Relaxed structures: IrNi12Ga3

In IrNi12Ga3, every Ni atom was replaced by Co, Cu or Pt. Each began in the structure of IrNi12Ga3, and the atoms and the lattice relaxed within its symmetry.

IrNi12Ga3 (P4/mmm), spin-polarized, relaxed in PBEsol (GPAW):
{"group": "P4/mmm", "cell": {"a": 3.555, "c": 14.116}, "sites": [["Ga", "1d", 0.5, 0.5, 0.5], ["Ga", "2h", 0.5, 0.5, 0.2536], ["Ir", "1c", 0.5, 0.5, 0], ["Ni", "1a", 0, 0, 0], ["Ni", "1b", 0, 0, 0.5], ["Ni", "2g", 0, 0, 0.2503], ["Ni", "4i", 0, 0.5, 0.1259], ["Ni", "4i", 0, 0.5, 0.3757]]}

IrCu12Ga3 (P4/mmm), held on the lattice of IrNi12Ga3, relaxed in PBEsol (GPAW):
{"group": "P4/mmm", "cell": {"a": 3.555, "c": 14.117}, "sites": [["Cu", "1a", 0, 0, 0], ["Cu", "1b", 0, 0, 0.5], ["Cu", "2g", 0, 0, 0.2528], ["Cu", "4i", 0, 0.5, 0.1275], ["Cu", "4i", 0, 0.5, 0.3754], ["Ga", "1d", 0.5, 0.5, 0.5], ["Ga", "2h", 0.5, 0.5, 0.2489], ["Ir", "1c", 0.5, 0.5, 0]]}
